Relaxed structures: NbW2

Films of NbW2 with (10-10) faces were cut to different thicknesses. Each has the bulk's composition, and bare surfaces. Indices refer to the conventional cell of the ordered crystal (P-3m1). On the cubic axes of the simpler crystal in which Nb and W aren't told apart, (10-10) is of the type {211}. The in-plane lattice was held at the bulk's, and all atoms relaxed.

The (10-10) surface of NbW2 (P-3m1), 3.9 Å film, relaxed in PBEsol (GPAW):
3
Lattice="4.5067 0 0 0 2.756 0 0 0 15.6034" pbc="T T F"
W 0 0.336 6.671
Nb 2.253 1.378 7.802
W 0 2.42 8.933

The (10-10) surface of NbW2 (P-3m1), 7.8 Å film, relaxed in PBEsol (GPAW):
6
Lattice="4.5067 0 0 0 2.756 0 0 0 19.5085" pbc="T T F"
W 0 0.376 6.701
Nb 2.253 1.367 7.752
W 0 2.318 9.113
W 2.253 0.438 10.396
Nb 0 1.389 11.756
W 2.253 2.38 12.808

The (10-10) surface of NbW2 (P-3m1), 11.7 Å film, relaxed in PBEsol (GPAW):
9
Lattice="4.5067 0 0 0 2.756 0 0 0 23.4136" pbc="T T F"
W 0 0.397 6.701
Nb 2.253 1.386 7.747
W 0 2.332 9.105
W 2.253 0.46 10.403
Nb 0 1.378 11.707
W 2.253 2.296 13.011
W 0 0.424 14.308
Nb 2.253 1.37 15.667
W 0 2.359 16.712

The (10-10) surface of NbW2 (P-3m1), 15.6 Å film, relaxed in PBEsol (GPAW):
12
Lattice="4.5067 0 0 0 2.756 0 0 0 27.3188" pbc="T T F"
W 0 0.388 6.699
Nb 2.253 1.378 7.755
W 0 2.329 9.103
W 2.253 0.464 10.396
Nb 0 1.382 11.708
W 2.253 2.308 13.01
W 0 0.448 14.309
Nb 2.253 1.374 15.611
W 0 2.292 16.923
W 2.253 0.427 18.216
Nb 0 1.378 19.564
W 2.253 2.368 20.62
